Hf2SnSiO8 (Pm)

Hf2SnSiO8 was built from HfSnO4 (Pmn21; itself made from SnO2 by substitution) by replacing 50% of the Sn by Si in an ordered pattern.

The geometry is from PBEsol (our DFT code, 420 eV cutoff) under symmetry constraints. Single-point runs followed with the hybrid HSE06@PBE (GPAW). Values from the machine-learned potential MACE-MPA-0+D3(BJ) follow a separate relaxation.

Computing times, on virtual CPUs of a shared Intel Xeon (Granite Rapids) server
Method | k-points | One run
PBEsol (our DFT code) | 8×3×5 | 1.7 min on 1 CPU
SCAN (VASP) | 8×3×5 | not given
HSE06@PBE (GPAW) | 4×2×3 | not given
MACE-MPA-0+D3(BJ) | n/a | under 1 s on 1 CPU
One run is the wall time to compute the 12-atom cell from scratch, at fixed geometry with those k-points, plus any analysis of its bands, orbitals and charges, which differs between methods.

A machine-learned potential finds that this structure, once disturbed, distorts and gains at least 72 meV per atom.

The crystal is monoclinic (Pm). Its primitive cell in POSCAR format:
Hf2SnSiO8
1.0
3.1061 0 0
0 9.3519 -0.093
0 -0.0466 4.6358
O Si Sn Hf
8 1 1 2
Direct
0.5 0.7439 0.2342
0.5 0.0067 0.7708
0 0.7917 0.679
0 0.9616 0.3224
0.5 0.2105 0.1887
0.5 0.5406 0.8102
0 0.2708 0.7002
0 0.4752 0.3004
0.5 0.8762 0.4986
0 0.1058 0.9915
0 0.6437 0.0053
0.5 0.3732 0.4987

Band gap (eV): PBEsol gives 2.75, HSE06@PBE gives 4.65
Formation energy (eV/atom): PBEsol gives −2.785, MACE-MPA-0+D3(BJ) gives −2.983
Volume per atom (Å³): PBEsol gives 11.22, MACE-MPA-0+D3(BJ) gives 11.30
Harmonic-mean electron mass (m_e): PBEsol gives 0.427
Harmonic-mean hole mass (m_e): PBEsol gives 1.96

In PBEsol the gap is direct; the valence edge is mainly O p; the conduction edge is mainly Sn s, O s and Hf d.

At 0 K, PBEsol finds it unstable, with imaginary vibration at the zone centre (down to 92i cm⁻¹).